ZrMoSi (P-62m)

This crystal was modelled from ZrRuSi (P-62m) by replacing Ru by Mo.

Method
VASP relaxed the cell in r2SCAN, with PBE PAW potentials (Si, Zr_sv, Mo_sv), a 450 eV cutoff, Gaussian smearing of 0.1 eV. A copy was also relaxed with PBEsol (GPAW) and the machine-learned potential MACE-MPA-0.

Computing times, on virtual CPUs of a shared server
Method | k-points | One run
r2SCAN (VASP) | 6×6×9 | not given
r2SCAN (GPAW) | 6×6×9 | 9.2 min on 8 CPUs
PBEsol (GPAW) | 6×6×9 | 2.4 min on 2 CPUs
TPSS (VASP) | 6×6×9 | not given
MACE-MPA-0 | n/a | under 1 s on 1 CPU
One run is the wall time to compute the 9-atom cell from scratch, at fixed geometry with those k-points, plus any analysis of its bands, orbitals and charges, which differs between methods.

The density of states is a broadened average over interpolated bands, and can be 20% or more from the value at the Fermi level itself.

Properties
Property | Method and value
Formation energy (eV/atom) | r2SCAN gives −0.671, PBEsol gives −0.699, MACE-MPA-0 gives −0.735
Volume per atom (Å³) | r2SCAN gives 16.82, PBEsol gives 16.44, MACE-MPA-0 gives 16.82
Bulk modulus (GPa) | MACE-MPA-0 gives 198
Density of states at E_F (states/eV per atom) | r2SCAN gives 1.01, PBEsol gives 1.04

It has no band gap in r2SCAN, and the states at the Fermi level are mainly Mo d.

Stability
At 0 K, MACE-MPA-0 finds no imaginary vibration in a supercell of 18 atoms.

Structure
The crystal is hexagonal (P-62m). Its primitive cell in fractional coordinates:
a, b, c = 7.057, 7.057, 3.509 Å; α, β, γ = 90°, 90°, 120°
Si 0 0 0.5
Si 0.6667 0.3333 0
Si 0.3333 0.6667 0
Zr 0.3985 0.3985 0.5
Zr 0.6015 0 0.5
Zr 0 0.6015 0.5
Mo 0 0.2566 0
Mo 0.2566 0 0
Mo 0.7434 0.7434 0